Relaxed structures: MgHg2Zn2Se5

In MgHg2Zn2Se5, every Mg atom was replaced by Be or Pb. Each began in the structure of MgHg2Zn2Se5, and the atoms and the lattice relaxed within its symmetry.

MgHg2Zn2Se5 (I-4m2), relaxed in vdW-DF-cx (VASP):
{"group": "I-4m2", "cell": {"a": 4.178, "c": 29.754}, "sites": [["Hg", "4e", 0, 0, 0.1053], ["Mg", "2b", 0, 0, 0.5], ["Se", "2c", 0, 0.5, 0.25], ["Se", "4f", 0, 0.5, 0.0499], ["Se", "4f", 0, 0.5, 0.6606], ["Zn", "4e", 0, 0, 0.295]]}

MgHg2Zn2Se5 (I-4m2), relaxed in r2SCAN+rVV10 (our DFT code):
{"group": "I-4m2", "cell": {"a": 4.157, "c": 29.654}, "sites": [["Hg", "4e", 0, 0, 0.1052], ["Mg", "2b", 0, 0, 0.5], ["Se", "2c", 0, 0.5, 0.25], ["Se", "4f", 0, 0.5, 0.0498], ["Se", "4f", 0, 0.5, 0.6605], ["Zn", "4e", 0, 0, 0.2951]]}

MgHg2Zn2Se5 (I-4m2), relaxed in mBEEF (VASP):
{"group": "I-4m2", "cell": {"a": 4.188, "c": 29.828}, "sites": [["Hg", "4e", 0, 0, 0.1037], ["Mg", "2b", 0, 0, 0.5], ["Se", "2c", 0, 0.5, 0.25], ["Se", "4f", 0, 0.5, 0.049], ["Se", "4f", 0, 0.5, 0.6584], ["Zn", "4e", 0, 0, 0.2964]]}

MgHg2Zn2Se5 (I-4m2), relaxed in HSEsol (our DFT code):
{"group": "I-4m2", "cell": {"a": 4.146, "c": 29.456}, "sites": [["Hg", "4e", 0, 0, 0.105], ["Mg", "2b", 0, 0, 0.5], ["Se", "2c", 0, 0.5, 0.25], ["Se", "4f", 0, 0.5, 0.0503], ["Se", "4f", 0, 0.5, 0.6597], ["Zn", "4e", 0, 0, 0.2954]]}

BeHg2Zn2Se5 (I-4m2), relaxed in vdW-DF-cx (VASP):
{"group": "I-4m2", "cell": {"a": 4.024, "c": 29.541}, "sites": [["Be", "2b", 0, 0, 0.5], ["Hg", "4e", 0, 0, 0.0968], ["Se", "2c", 0, 0.5, 0.25], ["Se", "4f", 0, 0.5, 0.0382], ["Se", "4f", 0, 0.5, 0.6552], ["Zn", "4e", 0, 0, 0.2977]]}

BeHg2Zn2Se5 (I-4m2), relaxed in r2SCAN+rVV10 (our DFT code):
{"group": "I-4m2", "cell": {"a": 4.006, "c": 29.447}, "sites": [["Be", "2b", 0, 0, 0.5], ["Hg", "4e", 0, 0, 0.0969], ["Se", "2c", 0, 0.5, 0.25], ["Se", "4f", 0, 0.5, 0.0384], ["Se", "4f", 0, 0.5, 0.6553], ["Zn", "4e", 0, 0, 0.2977]]}

BeHg2Zn2Se5 (I-4m2), relaxed in mBEEF (VASP):
{"group": "I-4m2", "cell": {"a": 4.044, "c": 29.581}, "sites": [["Be", "2b", 0, 0, 0.5], ["Hg", "4e", 0, 0, 0.0964], ["Se", "2c", 0, 0.5, 0.25], ["Se", "4f", 0, 0.5, 0.0384], ["Se", "4f", 0, 0.5, 0.6542], ["Zn", "4e", 0, 0, 0.2981]]}

BeHg2Zn2Se5 (I-4m2), relaxed in HSEsol (our DFT code):
{"group": "I-4m2", "cell": {"a": 4.0, "c": 29.145}, "sites": [["Be", "2b", 0, 0, 0.5], ["Hg", "4e", 0, 0, 0.0965], ["Se", "2c", 0, 0.5, 0.25], ["Se", "4f", 0, 0.5, 0.0385], ["Se", "4f", 0, 0.5, 0.6543], ["Zn", "4e", 0, 0, 0.2981]]}

PbHg2Zn2Se5 (I-4m2), unstable to distortion according to a learned potential, relaxed in PBEsol (our DFT code):
{"group": "I-4m2", "cell": {"a": 4.207, "c": 31.261}, "sites": [["Hg", "4e", 0, 0, 0.1153], ["Pb", "2b", 0, 0, 0.5], ["Se", "2c", 0, 0.5, 0.25], ["Se", "4f", 0, 0.5, 0.0643], ["Se", "4f", 0, 0.5, 0.6668], ["Zn", "4e", 0, 0, 0.2919]]}

PbHg2Zn2Se5 (I-4m2), unstable to distortion according to a learned potential, relaxed in r2SCAN (our DFT code):
{"group": "I-4m2", "cell": {"a": 4.233, "c": 31.558}, "sites": [["Hg", "4e", 0, 0, 0.1155], ["Pb", "2b", 0, 0, 0.5], ["Se", "2c", 0, 0.5, 0.25], ["Se", "4f", 0, 0.5, 0.0642], ["Se", "4f", 0, 0.5, 0.6671], ["Zn", "4e", 0, 0, 0.2918]]}

PbHg2Zn2Se5 (I-4m2), unstable to distortion according to a learned potential, relaxed in vdW-DF-cx (VASP):
{"group": "I-4m2", "cell": {"a": 4.221, "c": 31.548}, "sites": [["Hg", "4e", 0, 0, 0.1153], ["Pb", "2b", 0, 0, 0.5], ["Se", "2c", 0, 0.5, 0.25], ["Se", "4f", 0, 0.5, 0.0639], ["Se", "4f", 0, 0.5, 0.667], ["Zn", "4e", 0, 0, 0.2918]]}

PbHg2Zn2Se5 (I-4m2), unstable to distortion according to a learned potential, relaxed in r2SCAN+rVV10 (our DFT code):
{"group": "I-4m2", "cell": {"a": 4.201, "c": 31.496}, "sites": [["Hg", "4e", 0, 0, 0.1156], ["Pb", "2b", 0, 0, 0.5], ["Se", "2c", 0, 0.5, 0.25], ["Se", "4f", 0, 0.5, 0.0643], ["Se", "4f", 0, 0.5, 0.6671], ["Zn", "4e", 0, 0, 0.2918]]}

PbHg2Zn2Se5 (I-4m2), unstable to distortion according to a learned potential, relaxed in mBEEF (VASP):
{"group": "I-4m2", "cell": {"a": 4.268, "c": 31.365}, "sites": [["Hg", "4e", 0, 0, 0.1145], ["Pb", "2b", 0, 0, 0.5], ["Se", "2c", 0, 0.5, 0.25], ["Se", "4f", 0, 0.5, 0.0639], ["Se", "4f", 0, 0.5, 0.6655], ["Zn", "4e", 0, 0, 0.2926]]}

PbHg2Zn2Se5 (I-4m2), unstable to distortion according to a learned potential, relaxed in HSEsol (our DFT code):
{"group": "I-4m2", "cell": {"a": 4.2, "c": 31.149}, "sites": [["Hg", "4e", 0, 0, 0.1152], ["Pb", "2b", 0, 0, 0.5], ["Se", "2c", 0, 0.5, 0.25], ["Se", "4f", 0, 0.5, 0.0644], ["Se", "4f", 0, 0.5, 0.6662], ["Zn", "4e", 0, 0, 0.2922]]}
